Computed properties of AgCuIn2 (Pmmm)

The starting structure is that of Ag (Im-3m), with 1/2 of the Ag replaced by In and 1/4 of the Ag replaced by Cu in one ordered arrangement.

PBEsol: plane-wave DFT, gave the structure
r2SCAN: meta-GGA DFT, relaxed for itself

Computing times, on virtual CPUs of a shared Intel Xeon (Granite Rapids) server
Method | k-points | One run
PBEsol | 12×9×12 | 94 s on 1 CPU
r2SCAN | 12×9×12 | 99 s on 1 CPU
One run is the wall time to compute the 4-atom cell from scratch, at fixed geometry with those k-points, plus any analysis of its bands, orbitals and charges, which differs between methods.

A machine-learned potential finds that this structure, once disturbed, distorts and gains at least 20 meV per atom. The density of states is a broadened average over interpolated bands, and can be 20% or more from the value at the Fermi level itself. The Fermi velocity is from interpolated bands, which at times puts it 10 to 20% too low.

The crystal is orthorhombic (Pmmm). Its primitive cell in extended XYZ format, in Å:
4
Lattice="2.9791 0 -0.5049 0 3.7155 0 -1.8871 0 6.9479" pbc="T T T"
Cu 1.49 1.858 -0.252
Ag -0.944 1.858 3.474
In 0.837 0 4.938
In 0.255 0 1.505

At 0 K, PBEsol finds no imaginary vibration at the zone centre. In PBEsol it is unstable against its elements.

Property | PBEsol | r2SCAN
Formation energy (eV/atom) | 0.085 | 0.091
Volume per atom (Å³) | 18.34 | 18.81
Density of states at E_F (states/eV per atom) | 0.31 | 0.29
Highest phonon at Γ (cm⁻¹) | 141 | n/a
Mean Fermi velocity (10⁵ m/s) | 10.4 | 10.8

It has no band gap in PBEsol. The machine-learned potential SevenNet-0 has no result, as it relaxes the parent to another structure.